Crystal record: CaFe2Ga3 (Cmcm)

The starting structure is that of CaNi2Ga3 (Cmcm), with Ni replaced by Fe.

Method
VASP relaxed the atoms and the lattice in PBE, with PBE PAW potentials (Ca_pv, Fe_pv, Ga_d), a 520 eV cutoff, Gaussian smearing of 0.1 eV and 5×3×3 k-points along the computed cell's own vectors. The spins are collinear and spin–orbit coupling is left out, so no moment has an orbital part. An atom's moment is the part within a sphere round it, so the atoms' moments needn't add up to the cell's. In a test, such moments on V to Ni lay typically 0.2 to 0.4 μB from measured ordered moments. In a test, a search of spin orders like the one below ended with antiparallel spins for three in four known antiferromagnets, and with parallel ones for seven in eight ferromagnets.

Computing times, on virtual CPUs of a shared Intel Xeon server
Method | k-points | Work | Runs | Total CPU time
PBE (VASP) | 5×3×3 | 1 cell of 24 atoms, relaxed | 9 | 5.5 h
A total includes any relaxation, mostly from another method's geometry, and further runs for band edges, spin states, other properties or references, whose cells and meshes can differ.

The PBE formation energy is against the pure elements, each relaxed by the same method, and has no fitted corrections. In a test on known compounds, such values lay typically 0.05 eV per atom from measured enthalpies, and over 0.18 in one case of ten. It doesn't show whether the crystal is stable against other compounds.

Structure
The crystal is orthorhombic (Cmcm). Its 24-atom cell in extended XYZ format, in Å:
24
Lattice="0 0 5.1157 0 -8.1619 0 9.8584 0 0" pbc="T T T"
Ca 4.929 -6.828 3.837
Ca 4.929 -1.334 1.279
Ca 0 -2.747 3.837
Ca 0 -5.415 1.279
Fe 7.766 0 2.558
Fe 7.766 0 0
Fe 2.092 0 0
Fe 2.092 0 2.558
Fe 2.837 -4.081 2.558
Fe 2.837 -4.081 0
Fe 7.021 -4.081 0
Fe 7.021 -4.081 2.558
Ga 6.877 -6.287 1.279
Ga 2.982 -6.287 1.279
Ga 2.982 -1.875 3.837
Ga 4.929 -4.467 1.279
Ga 4.929 -3.695 3.837
Ga 6.877 -1.875 3.837
Ga 1.948 -2.206 1.279
Ga 7.911 -2.206 1.279
Ga 7.911 -5.956 3.837
Ga 0 -0.386 1.279
Ga 0 -7.776 3.837
Ga 1.948 -5.956 3.837

Spin moments in μB, in the same order of atoms:
PBE: 0.00 0.00 0.00 0.00 1.76 1.76 −1.76 −1.76 −1.76 −1.76 1.76 1.76 −0.06 0.06 0.06 0.00 0.00 −0.06 0.06 −0.06 −0.06 0.00 0.00 0.06

Results
Property | Method and value
Net spin moment of the 24-atom cell | PBE gives 0.00 μB
Formation energy | PBE gives −0.270 eV/atom
Volume | PBE gives 17.15 Å³ per atom

In PBE the state given has antiparallel spins that cancel, and no gap or one of under 0.1 eV. Its spins started with sizes of 3 μB on Fe. The cell was doubled to hold this order. The crystal was first relaxed from a start with parallel spins, and two other patterns of signs were then tried at that geometry. The lower lay 26 meV per atom of Fe below the first state, so it was relaxed in its turn and is the one given. The first had parallel spins, with a net moment of 11.85 μB for this cell. An order that wasn't tried may lie lower. The relaxation kept the symmetry of the atoms and their starting spins. Any distortions of under 0.02 Å were then averaged out.